Relaxed structures: Pd3Sn

In Pd3Sn, every Sn atom was replaced by Zn, Ge or Cd. Each began in the structure of Pd3Sn, and the atoms and the lattice relaxed within its symmetry.

Pd3Sn (Pm-3m), relaxed in revTPSS (VASP):
{"group": "Pm-3m", "cell": {"a": 3.971}, "sites": [["Pd", "3c", 0, 0.5, 0.5], ["Sn", "1a", 0, 0, 0]]}

Pd3Zn (Pm-3m), relaxed in revTPSS (VASP):
{"group": "Pm-3m", "cell": {"a": 3.843}, "sites": [["Pd", "3c", 0, 0.5, 0.5], ["Zn", "1a", 0, 0, 0]]}

Pd3Zn (Pm-3m), relaxed in HISS (our DFT code):
{"group": "Pm-3m", "cell": {"a": 3.88}, "sites": [["Pd", "3c", 0, 0.5, 0.5], ["Zn", "1a", 0, 0, 0]]}

Pd3Ge (Pm-3m), unstable to distortion according to a learned potential, relaxed in r2SCAN (our DFT code):
{"group": "Pm-3m", "cell": {"a": 3.895}, "sites": [["Ge", "1a", 0, 0, 0], ["Pd", "3c", 0, 0.5, 0.5]]}

Pd3Ge (Pm-3m), unstable to distortion according to a learned potential, relaxed in PBEsol (our DFT code):
{"group": "Pm-3m", "cell": {"a": 3.868}, "sites": [["Ge", "1a", 0, 0, 0], ["Pd", "3c", 0, 0.5, 0.5]]}

Pd3Ge (Pm-3m), unstable to distortion according to a learned potential, relaxed in revTPSS (VASP):
{"group": "Pm-3m", "cell": {"a": 3.869}, "sites": [["Ge", "1a", 0, 0, 0], ["Pd", "3c", 0, 0.5, 0.5]]}

Pd3Ge (Pm-3m), unstable to distortion according to a learned potential, relaxed in HSE06 (our DFT code):
{"group": "Pm-3m", "cell": {"a": 3.89}, "sites": [["Ge", "1a", 0, 0, 0], ["Pd", "3c", 0, 0.5, 0.5]]}

Pd3Ge (Pm-3m), unstable to distortion according to a learned potential, relaxed in HISS (our DFT code):
{"group": "Pm-3m", "cell": {"a": 3.881}, "sites": [["Ge", "1a", 0, 0, 0], ["Pd", "3c", 0, 0.5, 0.5]]}

Pd3Cd (Pm-3m), relaxed in r2SCAN (our DFT code):
{"group": "Pm-3m", "cell": {"a": 3.987}, "sites": [["Cd", "1a", 0, 0, 0], ["Pd", "3c", 0, 0.5, 0.5]]}

Pd3Cd (Pm-3m), relaxed in vdW-DF3-opt1 (Quantum ESPRESSO):
{"group": "Pm-3m", "cell": {"a": 3.968}, "sites": [["Cd", "1a", 0, 0, 0], ["Pd", "3c", 0, 0.5, 0.5]]}

Pd3Cd (Pm-3m), relaxed in revTPSS (VASP):
{"group": "Pm-3m", "cell": {"a": 3.961}, "sites": [["Cd", "1a", 0, 0, 0], ["Pd", "3c", 0, 0.5, 0.5]]}

Pd3Cd (Pm-3m), relaxed in HISS (our DFT code):
{"group": "Pm-3m", "cell": {"a": 3.998}, "sites": [["Cd", "1a", 0, 0, 0], ["Pd", "3c", 0, 0.5, 0.5]]}

Pd3Cd (Pm-3m), relaxed in rev-vdW-DF2 (CP2K):
{"group": "Pm-3m", "cell": {"a": 4.012}, "sites": [["Cd", "1a", 0, 0, 0], ["Pd", "3c", 0, 0.5, 0.5]]}

Pd3Ge (Pm-3m), held on the lattice of Pd3Sn, relaxed in r2SCAN (our DFT code):
{"group": "Pm-3m", "cell": {"a": 4.001}, "sites": [["Ge", "1a", 0, 0, 0], ["Pd", "3c", 0, 0.5, 0.5]]}

Pd3Ge (Pm-3m), held on the lattice of Pd3Sn, relaxed in PBEsol (our DFT code):
{"group": "Pm-3m", "cell": {"a": 3.974}, "sites": [["Ge", "1a", 0, 0, 0], ["Pd", "3c", 0, 0.5, 0.5]]}

Pd3Ge (Pm-3m), held on the lattice of Pd3Sn, relaxed in revTPSS (VASP):
{"group": "Pm-3m", "cell": {"a": 3.971}, "sites": [["Ge", "1a", 0, 0, 0], ["Pd", "3c", 0, 0.5, 0.5]]}

Pd3Ge (Pm-3m), held on the lattice of Pd3Sn, relaxed in HSE06 (our DFT code):
{"group": "Pm-3m", "cell": {"a": 3.997}, "sites": [["Ge", "1a", 0, 0, 0], ["Pd", "3c", 0, 0.5, 0.5]]}

Pd3Ge (Pm-3m), held on the lattice of Pd3Sn, relaxed in HISS (our DFT code):
{"group": "Pm-3m", "cell": {"a": 3.988}, "sites": [["Ge", "1a", 0, 0, 0], ["Pd", "3c", 0, 0.5, 0.5]]}
